Triclinic TaTiMo10 from first principles

TaTiMo10 was modelled from TiMo5 (C2/m) by replacing 50% of the Ti by Ta in an ordered pattern.

Method
We optimised the atoms and lattice with plane-wave r2SCAN, keeping the symmetry. For comparison we relaxed it with the hybrid HSE06, PBEsol and the machine-learned potential PET-MAD-S 1.6.

Computing times, on virtual CPUs of a shared AMD EPYC server
Method | k-points | One run
r2SCAN | 6×6×5 | 3.1 min on 1 CPU
PBEsol | 6×6×5 | 1.7 min on 1 CPU
r2SCAN+SOC | 6×6×5 | 2.1 min on 4 CPUs
HSE06 | 6×6×5 | 93 s on 8 CPUs
HSE12s | 6×6×5 | 98 s on 8 CPUs
PET-MAD-S 1.6 | n/a | under 1 s on 1 CPU
One run is the wall time to compute the 12-atom cell from scratch, at fixed geometry with those k-points, plus any analysis of its bands, orbitals and charges, which differs between methods.

HSE06 tends to make a metal's bands too wide and its moments too large, so a GGA is often nearer to measurement. The density of states is a broadened average over interpolated bands, and can be 20% or more from the value at the Fermi level itself.

Structure
The crystal is triclinic (P-1). Its primitive cell in POSCAR format:
TaTiMo10
1.0
-4.7422 -2.2375 0.0053
-1.606 2.2401 -4.4634
3.1365 -4.4729 -4.4638
Ta Ti Mo
1 1 10
Direct
0 0 0
0.5 0.5 0.5
0.2509 0.7492 0.7493
0.7491 0.2508 0.2507
0.8353 0.5041 0.8334
0.3363 0.0038 0.3351
0.1647 0.4959 0.1666
0.6637 0.9962 0.6649
0.5788 0.7474 0.0867
0.0777 0.2504 0.5844
0.4212 0.2526 0.9133
0.9223 0.7496 0.4156

Properties
Property | r2SCAN | HSE06 | PBEsol | PET-MAD-S 1.6
Formation energy (eV/atom) | −0.106 | −0.102 | −0.107 | −0.107
Volume per atom (Å³) | 15.79 | 15.57 | 15.47 | 15.89
Bulk modulus (GPa) | n/a | n/a | 261 | 184
Density of states within 0.4 eV of E_F (states/eV per atom) | 0.51 | 0.41 | 0.54 | n/a
Shear modulus (GPa) | n/a | n/a | 117 | 94
Debye temperature from elasticity (K) | n/a | n/a | 443 | 398

It has no band gap in r2SCAN, and the states at the Fermi level are mainly Mo d. It has none in HSE06 or HSE12s either.

Stability
At 0 K, r2SCAN finds no imaginary vibration at the zone centre.